Relaxed structures: GaAlO3

In GaAlO3, one Al atom in 6 (6-fold site) was replaced by Ti or Ge. All runs used one cell of 30 atoms, in which the atoms and the lattice relaxed.

Ti substituting for Al (6-fold site) in GaAlO3 (Cm), 1 in 6, spin-polarized, relaxed in PBEsol (VASP):
30
Lattice="-1.3698 3.0154 5.579 -4.7053 1.5066 -5.5779 -6.0737 -4.5202 -0.0008" pbc="T T T"
O -5.055 0.013 -4.119
Ti -9.291 -1.507 -3.862
O -7.383 -1.509 -3.143
O -9.481 0.105 -2.434
O -3.408 1.405 -2.417
Ga -7.549 -3.024 -1.758
Ga -7.558 0.017 -1.758
O -5.631 0.008 -1.408
O -5.591 3.005 -1.438
Al -4.685 -1.489 -1.156
Al -10.749 -0.004 -1.15
Al -4.676 1.496 -1.12
O -7.966 -1.505 -0.633
O -1.836 -0.015 -0.615
O -7.927 1.52 -0.595
O -4.257 -1.393 0.568
O -10.331 -0.11 0.575
O -4.306 1.507 0.623
Ga -7.484 -1.484 1.128
Ga -1.393 -0.023 1.15
Ga -7.388 1.51 1.153
O -6.5 -3.006 1.428
O -6.436 -0.017 1.458
Al -4.591 0.025 1.773
Al -4.587 2.989 1.781
O -8.821 -1.513 2.414
O -2.75 0.011 2.414
O -4.79 1.508 3.125
Ga -2.835 1.503 3.811
O -6.976 0.005 4.208

Ge substituting for Al (6-fold site) in GaAlO3 (Cm), 1 in 6, relaxed in PBEsol (VASP):
30
Lattice="-1.3736 3.0123 5.6018 -4.7199 1.5048 -5.601 -6.0914 -4.5142 -0.0017" pbc="T T T"
O -5.062 0.019 -4.132
Ge -9.314 -1.502 -3.898
O -7.411 -1.506 -3.168
O -9.509 0.101 -2.435
O -3.415 1.411 -2.41
Ga -7.575 -3.019 -1.758
Ga -7.576 0.018 -1.764
O -5.641 0.006 -1.404
O -5.602 3.001 -1.441
Al -4.698 -1.489 -1.171
Al -10.793 -0.002 -1.161
Al -4.691 1.495 -1.113
O -7.998 -1.495 -0.64
O -1.846 -0.024 -0.622
O -7.938 1.522 -0.599
O -4.271 -1.438 0.575
O -10.369 -0.063 0.584
O -4.326 1.506 0.631
Ga -7.51 -1.485 1.127
Ga -1.399 -0.02 1.15
Ga -7.4 1.51 1.152
O -6.506 -3.001 1.415
O -6.448 -0.023 1.462
Al -4.608 0.028 1.789
Al -4.602 2.982 1.801
O -8.854 -1.504 2.42
O -2.765 0.005 2.421
O -4.807 1.502 3.134
Ga -2.839 1.501 3.822
O -6.998 0.007 4.224
